Relaxed structures: TiVRuC

The amount of Ir in TiVRuC was varied, by putting it in place of one Ru atom in cells of 32 and 16 atoms. In each cell the atoms and the lattice relaxed.

Ir substituting for Ru in TiVRuC (P-3m1), 12.5% Ir, relaxed in PBEsol:
{"group": "P3m1", "cell": {"a": 5.773, "c": 12.97}, "sites": [["C", "1c", "2/3", "1/3", 0.0007], ["C", "1c", "2/3", "1/3", 0.499], ["C", "3d", 0.1667, 0.3335, 0.4996], ["C", "3d", 0.1667, 0.3335, 0.0003], ["Ir", "1a", 0, 0, 0.743], ["Ru", "1b", "1/3", "2/3", 0.2579], ["Ru", "3d", 0.3331, 0.1665, 0.2579], ["Ru", "3d", 0.5004, 0.0008, 0.742], ["Ti", "1a", 0, 0, 0.0958], ["Ti", "1b", "1/3", "2/3", 0.9051], ["Ti", "3d", 0.0001, 0.5, 0.096], ["Ti", "3d", 0.3337, 0.1669, 0.9053], ["V", "1a", 0, 0, 0.4123], ["V", "1b", "1/3", "2/3", 0.587], ["V", "3d", 0.0001, 0.5001, 0.4123], ["V", "3d", 0.3349, 0.1674, 0.5864]]}

Ir substituting for Ru in TiVRuC (P-3m1), 25% Ir, relaxed in PBEsol:
16
Lattice="1.4421 -2.4978 0 1.4421 2.4978 0 0 0 26.0116" pbc="T T T"
Ti 1.442 -0.833 1.223
Ru 1.442 0.833 3.325
V 1.442 -0.833 5.337
C 0 0 6.463
V 1.442 0.833 7.578
Ir 1.442 -0.833 9.669
Ti 1.442 0.833 11.818
C 0 0 13.044
Ti 1.442 -0.833 14.284
Ru 1.442 0.833 16.386
V 1.442 -0.833 18.387
C 0 0 19.521
V 1.442 0.833 20.653
Ru 1.442 -0.833 22.654
Ti 1.442 0.833 24.758
C 0 0 25.996
